Crystal record: Ru3IrGa4 (Im-3m)

This crystal was built from IrGa (Pm-3m) by replacing 75% of the Ir by Ru in an ordered pattern.

r2SCAN: meta-GGA DFT (VASP), gave the structure
PBEsol: plane-wave DFT (VASP), relaxed for itself
PET-OMAD-S: machine-learned potential, relaxed for itself

Computing times, on virtual CPUs of a shared Intel Xeon server
Method | k-points | One run
r2SCAN (VASP) | 9×9×9 | 3.3 min on 1 CPU
PBEsol (VASP) | 9×9×9 | 82 s on 1 CPU
r2SCAN+rVV10 (VASP) | 9×9×9 | 4.2 min on 1 CPU
HLE17 (VASP) | 9×9×9 | 4.6 min on 1 CPU
PET-OMAD-S | n/a | under 1 s on 1 CPU
One run is the wall time to compute the 8-atom cell from scratch, at fixed geometry with those k-points, plus any analysis of its bands, orbitals and charges, which differs between methods.

The density of states is a broadened average over interpolated bands, and can be 20% or more from the value at the Fermi level itself.

The crystal is cubic (Im-3m). Its primitive cell in extended XYZ format, in Å:
8
Lattice="3.0052 3.0052 3.0052 -3.0052 3.0052 -3.0052 -3.0052 -3.0052 3.0052" pbc="T T T"
Ga 1.503 1.503 1.503
Ga -1.503 1.503 1.503
Ga -1.503 -1.503 1.503
Ga -1.503 1.503 -1.503
Ru 0 0 0
Ru -3.005 0 0
Ru 0 0 3.005
Ir 0 3.005 0

At 0 K, PET-OMAD-S finds no imaginary vibration in a supercell of 64 atoms.

Formation energy (eV/atom): r2SCAN gives −0.395, PBEsol gives −0.358, PET-OMAD-S gives −0.363
Volume per atom (Å³): r2SCAN gives 13.57, PBEsol gives 13.44, PET-OMAD-S gives 13.41
Bulk modulus (GPa): PBEsol gives 233, PET-OMAD-S gives 211
Density of states within 0.4 eV of E_F (states/eV per atom): r2SCAN gives 0.66, PBEsol gives 0.69
Shear modulus (GPa): PBEsol gives 101, PET-OMAD-S gives 90
Debye temperature from elasticity (K): PBEsol gives 407, PET-OMAD-S gives 384

It has no band gap in r2SCAN, and the states at the Fermi level are mainly Ru d.